Relaxed structures: Fe2Ge

Films of Fe2Ge were cut with (001), (100), (110) or (101) faces. Each has the bulk's composition, and bare surfaces. The in-plane lattice was held at the bulk's, and all atoms relaxed.

Fe2Ge (I4/mmm), spin-polarized, relaxed in PBEsol:
{"group": "I4/mmm", "cell": {"a": 3.046, "c": 7.743}, "sites": [["Fe", "4e", 0, 0, 0.3293], ["Ge", "2a", 0, 0, 0]]}

The (001) surface of Fe2Ge (I4/mmm), 11.6 Å film, spin-polarized, relaxed in r2SCAN:
9
Lattice="3.1324 0 0 0 3.1324 0 0 0 23.383" pbc="T T F"
Fe 0 0 6.704
Ge 1.566 1.566 7.721
Fe 0 0 9.138
Fe 1.566 1.566 10.377
Ge 0 0 11.692
Fe 1.566 1.566 13.006
Fe 0 0 14.245
Ge 1.566 1.566 15.662
Fe 0 0 16.679

The (001) surface of Fe2Ge (I4/mmm), 11.6 Å film, spin-polarized, relaxed in PBEsol:
9
Lattice="3.0458 0 0 0 3.0458 0 0 0 23.383" pbc="T T F"
Fe 0 0 6.74
Ge 1.523 1.523 7.778
Fe 0 0 9.138
Fe 1.523 1.523 10.358
Ge 0 0 11.692
Fe 1.523 1.523 13.025
Fe 0 0 14.245
Ge 1.523 1.523 15.605
Fe 0 0 16.643

The (100) surface of Fe2Ge (I4/mmm), 7.6 Å film, spin-polarized, relaxed in r2SCAN:
15
Lattice="7.7684 0 0 0 3.1324 0 0 0 19.095" pbc="T T F"
Ge 3.884 1.566 6.378
Fe 1.472 1.566 6.582
Fe 6.297 1.566 6.582
Ge 0 0 7.905
Fe 2.569 0 8.032
Fe 5.199 0 8.032
Fe 1.258 1.566 9.548
Ge 3.884 1.566 9.548
Fe 6.51 1.566 9.548
Fe 2.569 0 11.063
Fe 5.199 0 11.063
Ge 0 0 11.19
Fe 1.472 1.566 12.513
Fe 6.297 1.566 12.513
Ge 3.884 1.566 12.717

The (100) surface of Fe2Ge (I4/mmm), 7.6 Å film, spin-polarized, relaxed in PBEsol:
15
Lattice="7.7433 0 0 0 3.0458 0 0 0 19.095" pbc="T T F"
Ge 3.872 1.523 6.451
Fe 1.439 1.523 6.697
Fe 6.304 1.523 6.697
Ge 0 0 7.96
Fe 2.584 0 8.074
Fe 5.16 0 8.074
Fe 1.251 1.523 9.548
Ge 3.872 1.523 9.548
Fe 6.493 1.523 9.548
Fe 2.584 0 11.021
Fe 5.16 0 11.021
Ge 0 0 11.135
Fe 1.439 1.523 12.398
Fe 6.304 1.523 12.398
Ge 3.872 1.523 12.644

The (110) surface of Fe2Ge (I4/mmm), 10.8 Å film, spin-polarized, relaxed in r2SCAN:
15
Lattice="4.4299 0 0 -2.2149 3.8842 0 0 0 21.6196" pbc="T T F"
Ge 2.215 0 6.182
Fe 0 1.303 6.511
Fe 2.215 2.581 6.511
Ge 0 0 8.647
Fe 2.215 1.302 8.596
Fe 0 2.582 8.596
Ge 2.215 0 10.81
Fe 0 1.331 10.81
Fe 2.215 2.553 10.81
Ge 0 0 12.973
Fe 2.215 1.302 13.024
Fe 0 2.582 13.024
Fe 0 1.303 15.109
Fe 2.215 2.581 15.109
Ge 2.215 0 15.437

The (110) surface of Fe2Ge (I4/mmm), 10.8 Å film, spin-polarized, relaxed in PBEsol:
15
Lattice="4.3074 0 0 -2.1537 3.8717 0 0 0 21.6196" pbc="T T F"
Ge 2.154 0 6.247
Fe 0 1.297 6.6
Fe 2.154 2.575 6.6
Fe 2.154 1.305 8.63
Fe 0 2.567 8.63
Ge 0 0 8.691
Ge 2.154 0 10.81
Fe 0 1.338 10.81
Fe 2.154 2.534 10.81
Ge 0 0 12.928
Fe 2.154 1.305 12.989
Fe 0 2.567 12.989
Fe 0 1.297 15.02
Fe 2.154 2.575 15.02
Ge 2.154 0 15.372

The (101) surface of Fe2Ge (I4/mmm), 11.3 Å film, spin-polarized, relaxed in r2SCAN:
12
Lattice="3.1324 0 0 -1.5662 4.1879 0 0 0 23.3747" pbc="T T F"
Fe 1.566 0.743 6.636
Ge 1.566 3.09 7.267
Fe 0 1.304 8.342
Fe 0 3.725 9.306
Ge 1.566 1.95 10.256
Fe 0 0.146 11.191
Fe 0 2.61 12.184
Ge 1.566 0.806 13.118
Fe 1.566 3.219 14.069
Fe 0 1.452 15.032
Ge 0 3.854 16.108
Fe 1.566 2.012 16.739

The (101) surface of Fe2Ge (I4/mmm), 11.3 Å film, spin-polarized, relaxed in PBEsol:
12
Lattice="3.0458 0 0 -1.5229 4.1604 0 0 0 23.3747" pbc="T T F"
Fe 1.523 0.633 6.806
Ge 1.523 2.984 7.336
Fe 0 1.263 8.439
Fe 0 3.655 9.326
Ge 1.523 1.919 10.288
Fe 0 0.137 11.22
Fe 0 2.601 12.155
Ge 1.523 0.819 13.087
Fe 1.523 3.243 14.048
Fe 0 1.475 14.936
Ge 0 3.914 16.039
Fe 1.523 2.105 16.569
